Relaxed structures: HfZr3Ti2N6

Biaxial strain was applied to HfZr3Ti2N6 in the (001) plane. Positive strain is tensile. Indices refer to the conventional cell of the ordered crystal (Amm2). On the tetragonal axes of the simpler crystal in which Zr and Hf aren't told apart, (001) is of the type {001}. The atoms and the rest of the lattice relaxed, so that the only stress is the imposed one.

HfZr3Ti2N6 (Amm2), relaxed in PBE (VASP):
{"group": "Amm2", "cell": {"a": 4.498, "b": 4.497, "c": 13.476}, "sites": [["Hf", "2b", 0.5, 0, 0.1611], ["N", "2a", 0, 0, 0.1643], ["N", "2a", 0, 0, 0.5004], ["N", "2a", 0, 0, 0.8354], ["N", "2b", 0.5, 0, 0.0025], ["N", "2b", 0.5, 0, 0.3329], ["N", "2b", 0.5, 0, 0.6644], ["Ti", "2a", 0, 0, 0.999], ["Ti", "2b", 0.5, 0, 0.499], ["Zr", "2a", 0, 0, 0.3398], ["Zr", "2a", 0, 0, 0.6609], ["Zr", "2b", 0.5, 0, 0.8404]]}

HfZr3Ti2N6 (Amm2), relaxed in PBEsol (SIESTA):
{"group": "Amm2", "cell": {"a": 4.463, "b": 4.463, "c": 13.356}, "sites": [["Hf", "2b", 0.5, 0, 0.1616], ["N", "2a", 0, 0, 0.1636], ["N", "2a", 0, 0, 0.5004], ["N", "2a", 0, 0, 0.8362], ["N", "2b", 0.5, 0, 0.0023], ["N", "2b", 0.5, 0, 0.3338], ["N", "2b", 0.5, 0, 0.6637], ["Ti", "2a", 0, 0, 0.9992], ["Ti", "2b", 0.5, 0, 0.499], ["Zr", "2a", 0, 0, 0.3389], ["Zr", "2a", 0, 0, 0.6618], ["Zr", "2b", 0.5, 0, 0.8396]]}

HfZr3Ti2N6 (Amm2), -3% biaxial strain in the (001) plane, relaxed in r2SCAN (VASP):
{"group": "Amm2", "cell": {"a": 4.35, "b": 4.349, "c": 13.676}, "sites": [["Hf", "2b", 0.5, 0, 0.1596], ["N", "2a", 0, 0, 0.1662], ["N", "2a", 0, 0, 0.5011], ["N", "2a", 0, 0, 0.8327], ["N", "2b", 0.5, 0, 0.0037], ["N", "2b", 0.5, 0, 0.3296], ["N", "2b", 0.5, 0, 0.666], ["Ti", "2a", 0, 0, 0.9982], ["Ti", "2b", 0.5, 0, 0.4985], ["Zr", "2a", 0, 0, 0.3423], ["Zr", "2a", 0, 0, 0.6591], ["Zr", "2b", 0.5, 0, 0.843]]}

HfZr3Ti2N6 (Amm2), -3% biaxial strain in the (001) plane, relaxed in PBE (VASP):
{"group": "Amm2", "cell": {"a": 4.363, "b": 4.362, "c": 13.686}, "sites": [["Hf", "2b", 0.5, 0, 0.1598], ["N", "2a", 0, 0, 0.1659], ["N", "2a", 0, 0, 0.5005], ["N", "2a", 0, 0, 0.8336], ["N", "2b", 0.5, 0, 0.0029], ["N", "2b", 0.5, 0, 0.3308], ["N", "2b", 0.5, 0, 0.6658], ["Ti", "2a", 0, 0, 0.9989], ["Ti", "2b", 0.5, 0, 0.4988], ["Zr", "2a", 0, 0, 0.3415], ["Zr", "2a", 0, 0, 0.6594], ["Zr", "2b", 0.5, 0, 0.8422]]}

HfZr3Ti2N6 (Amm2), -3% biaxial strain in the (001) plane, relaxed in PBEsol (SIESTA):
{"group": "Amm2", "cell": {"a": 4.329, "b": 4.329, "c": 13.542}, "sites": [["Hf", "2b", 0.5, 0, 0.1607], ["N", "2a", 0, 0, 0.1648], ["N", "2a", 0, 0, 0.5003], ["N", "2a", 0, 0, 0.835], ["N", "2b", 0.5, 0, 0.0025], ["N", "2b", 0.5, 0, 0.3323], ["N", "2b", 0.5, 0, 0.6648], ["Ti", "2a", 0, 0, 0.9994], ["Ti", "2b", 0.5, 0, 0.4988], ["Zr", "2a", 0, 0, 0.3399], ["Zr", "2a", 0, 0, 0.6607], ["Zr", "2b", 0.5, 0, 0.8408]]}

HfZr3Ti2N6 (Amm2), -1.5% biaxial strain in the (001) plane, relaxed in r2SCAN (VASP):
{"group": "Amm2", "cell": {"a": 4.417, "b": 4.416, "c": 13.561}, "sites": [["Hf", "2b", 0.5, 0, 0.1602], ["N", "2a", 0, 0, 0.1654], ["N", "2a", 0, 0, 0.5007], ["N", "2a", 0, 0, 0.834], ["N", "2b", 0.5, 0, 0.0032], ["N", "2b", 0.5, 0, 0.331], ["N", "2b", 0.5, 0, 0.6654], ["Ti", "2a", 0, 0, 0.9987], ["Ti", "2b", 0.5, 0, 0.4987], ["Zr", "2a", 0, 0, 0.3411], ["Zr", "2a", 0, 0, 0.6599], ["Zr", "2b", 0.5, 0, 0.8419]]}

HfZr3Ti2N6 (Amm2), -1.5% biaxial strain in the (001) plane, relaxed in PBE (VASP):
{"group": "Amm2", "cell": {"a": 4.43, "b": 4.429, "c": 13.578}, "sites": [["Hf", "2b", 0.5, 0, 0.1604], ["N", "2a", 0, 0, 0.165], ["N", "2a", 0, 0, 0.5005], ["N", "2a", 0, 0, 0.8346], ["N", "2b", 0.5, 0, 0.0027], ["N", "2b", 0.5, 0, 0.3319], ["N", "2b", 0.5, 0, 0.665], ["Ti", "2a", 0, 0, 0.9989], ["Ti", "2b", 0.5, 0, 0.4989], ["Zr", "2a", 0, 0, 0.3406], ["Zr", "2a", 0, 0, 0.6602], ["Zr", "2b", 0.5, 0, 0.8412]]}

HfZr3Ti2N6 (Amm2), -1.5% biaxial strain in the (001) plane, relaxed in PBEsol (SIESTA):
{"group": "Amm2", "cell": {"a": 4.396, "b": 4.395, "c": 13.451}, "sites": [["Hf", "2b", 0.5, 0, 0.1611], ["N", "2a", 0, 0, 0.1642], ["N", "2a", 0, 0, 0.5004], ["N", "2a", 0, 0, 0.8355], ["N", "2b", 0.5, 0, 0.0024], ["N", "2b", 0.5, 0, 0.3331], ["N", "2b", 0.5, 0, 0.6642], ["Ti", "2a", 0, 0, 0.9992], ["Ti", "2b", 0.5, 0, 0.4988], ["Zr", "2a", 0, 0, 0.3396], ["Zr", "2a", 0, 0, 0.6612], ["Zr", "2b", 0.5, 0, 0.8403]]}

HfZr3Ti2N6 (Amm2), +1.5% biaxial strain in the (001) plane, relaxed in r2SCAN (VASP):
{"group": "Amm2", "cell": {"a": 4.552, "b": 4.551, "c": 13.36}, "sites": [["Hf", "2b", 0.5, 0, 0.1613], ["N", "2a", 0, 0, 0.164], ["N", "2a", 0, 0, 0.5004], ["N", "2a", 0, 0, 0.8357], ["N", "2b", 0.5, 0, 0.0028], ["N", "2b", 0.5, 0, 0.3328], ["N", "2b", 0.5, 0, 0.6641], ["Ti", "2a", 0, 0, 0.9991], ["Ti", "2b", 0.5, 0, 0.499], ["Zr", "2a", 0, 0, 0.3395], ["Zr", "2a", 0, 0, 0.6612], ["Zr", "2b", 0.5, 0, 0.8401]]}

HfZr3Ti2N6 (Amm2), +1.5% biaxial strain in the (001) plane, relaxed in PBE (VASP):
{"group": "Amm2", "cell": {"a": 4.565, "b": 4.564, "c": 13.385}, "sites": [["Hf", "2b", 0.5, 0, 0.1616], ["N", "2a", 0, 0, 0.1637], ["N", "2a", 0, 0, 0.5004], ["N", "2a", 0, 0, 0.8361], ["N", "2b", 0.5, 0, 0.0023], ["N", "2b", 0.5, 0, 0.3336], ["N", "2b", 0.5, 0, 0.6638], ["Ti", "2a", 0, 0, 0.9991], ["Ti", "2b", 0.5, 0, 0.4991], ["Zr", "2a", 0, 0, 0.3391], ["Zr", "2a", 0, 0, 0.6615], ["Zr", "2b", 0.5, 0, 0.8397]]}

HfZr3Ti2N6 (Amm2), +1.5% biaxial strain in the (001) plane, relaxed in PBEsol (SIESTA):
{"group": "Amm2", "cell": {"a": 4.53, "b": 4.529, "c": 13.276}, "sites": [["Hf", "2b", 0.5, 0, 0.162], ["N", "2a", 0, 0, 0.1631], ["N", "2a", 0, 0, 0.5003], ["N", "2a", 0, 0, 0.8368], ["N", "2b", 0.5, 0, 0.0021], ["N", "2b", 0.5, 0, 0.3344], ["N", "2b", 0.5, 0, 0.6632], ["Ti", "2a", 0, 0, 0.9993], ["Ti", "2b", 0.5, 0, 0.4991], ["Zr", "2a", 0, 0, 0.3385], ["Zr", "2a", 0, 0, 0.6621], ["Zr", "2b", 0.5, 0, 0.8391]]}

HfZr3Ti2N6 (Amm2), +3% biaxial strain in the (001) plane, relaxed in r2SCAN (VASP):
{"group": "Amm2", "cell": {"a": 4.619, "b": 4.618, "c": 13.275}, "sites": [["Hf", "2b", 0.5, 0, 0.1618], ["N", "2a", 0, 0, 0.1634], ["N", "2a", 0, 0, 0.5004], ["N", "2a", 0, 0, 0.8364], ["N", "2b", 0.5, 0, 0.0026], ["N", "2b", 0.5, 0, 0.3335], ["N", "2b", 0.5, 0, 0.6636], ["Ti", "2a", 0, 0, 0.9992], ["Ti", "2b", 0.5, 0, 0.4991], ["Zr", "2a", 0, 0, 0.3388], ["Zr", "2a", 0, 0, 0.6618], ["Zr", "2b", 0.5, 0, 0.8394]]}

HfZr3Ti2N6 (Amm2), +3% biaxial strain in the (001) plane, relaxed in PBE (VASP):
{"group": "Amm2", "cell": {"a": 4.633, "b": 4.632, "c": 13.302}, "sites": [["Hf", "2b", 0.5, 0, 0.1622], ["N", "2a", 0, 0, 0.1632], ["N", "2a", 0, 0, 0.5003], ["N", "2a", 0, 0, 0.8367], ["N", "2b", 0.5, 0, 0.0022], ["N", "2b", 0.5, 0, 0.3342], ["N", "2b", 0.5, 0, 0.6633], ["Ti", "2a", 0, 0, 0.9992], ["Ti", "2b", 0.5, 0, 0.4991], ["Zr", "2a", 0, 0, 0.3385], ["Zr", "2a", 0, 0, 0.6621], ["Zr", "2b", 0.5, 0, 0.839]]}

HfZr3Ti2N6 (Amm2), +3% biaxial strain in the (001) plane, relaxed in PBEsol (SIESTA):
{"group": "Amm2", "cell": {"a": 4.597, "b": 4.596, "c": 13.202}, "sites": [["Hf", "2b", 0.5, 0, 0.1624], ["N", "2a", 0, 0, 0.1627], ["N", "2a", 0, 0, 0.5003], ["N", "2a", 0, 0, 0.8372], ["N", "2b", 0.5, 0, 0.002], ["N", "2b", 0.5, 0, 0.335], ["N", "2b", 0.5, 0, 0.6628], ["Ti", "2a", 0, 0, 0.9993], ["Ti", "2b", 0.5, 0, 0.4992], ["Zr", "2a", 0, 0, 0.338], ["Zr", "2a", 0, 0, 0.6625], ["Zr", "2b", 0.5, 0, 0.8385]]}

HfZr3Ti2N6 (Amm2), +3% biaxial strain in the (001) plane, other dimensions held, relaxed in r2SCAN (VASP):
{"group": "Amm2", "cell": {"a": 4.619, "b": 4.618, "c": 13.456}, "sites": [["Hf", "2b", 0.5, 0, 0.161], ["N", "2a", 0, 0, 0.1639], ["N", "2a", 0, 0, 0.5004], ["N", "2a", 0, 0, 0.8358], ["N", "2b", 0.5, 0, 0.0028], ["N", "2b", 0.5, 0, 0.3328], ["N", "2b", 0.5, 0, 0.6641], ["Ti", "2a", 0, 0, 0.9991], ["Ti", "2b", 0.5, 0, 0.499], ["Zr", "2a", 0, 0, 0.3397], ["Zr", "2a", 0, 0, 0.6609], ["Zr", "2b", 0.5, 0, 0.8404]]}

HfZr3Ti2N6 (Amm2), +3% biaxial strain in the (001) plane, other dimensions held, relaxed in PBE (VASP):
{"group": "Amm2", "cell": {"a": 4.633, "b": 4.632, "c": 13.476}, "sites": [["Hf", "2b", 0.5, 0, 0.1614], ["N", "2a", 0, 0, 0.1636], ["N", "2a", 0, 0, 0.5003], ["N", "2a", 0, 0, 0.8362], ["N", "2b", 0.5, 0, 0.0024], ["N", "2b", 0.5, 0, 0.3336], ["N", "2b", 0.5, 0, 0.6637], ["Ti", "2a", 0, 0, 0.9991], ["Ti", "2b", 0.5, 0, 0.4991], ["Zr", "2a", 0, 0, 0.3394], ["Zr", "2a", 0, 0, 0.6612], ["Zr", "2b", 0.5, 0, 0.8399]]}

HfZr3Ti2N6 (Amm2), +3% biaxial strain in the (001) plane, other dimensions held, relaxed in PBEsol (SIESTA):
{"group": "Amm2", "cell": {"a": 4.597, "b": 4.596, "c": 13.356}, "sites": [["Hf", "2b", 0.5, 0, 0.1618], ["N", "2a", 0, 0, 0.163], ["N", "2a", 0, 0, 0.5003], ["N", "2a", 0, 0, 0.8369], ["N", "2b", 0.5, 0, 0.0022], ["N", "2b", 0.5, 0, 0.3344], ["N", "2b", 0.5, 0, 0.6631], ["Ti", "2a", 0, 0, 0.9992], ["Ti", "2b", 0.5, 0, 0.4991], ["Zr", "2a", 0, 0, 0.3388], ["Zr", "2a", 0, 0, 0.6618], ["Zr", "2b", 0.5, 0, 0.8393]]}
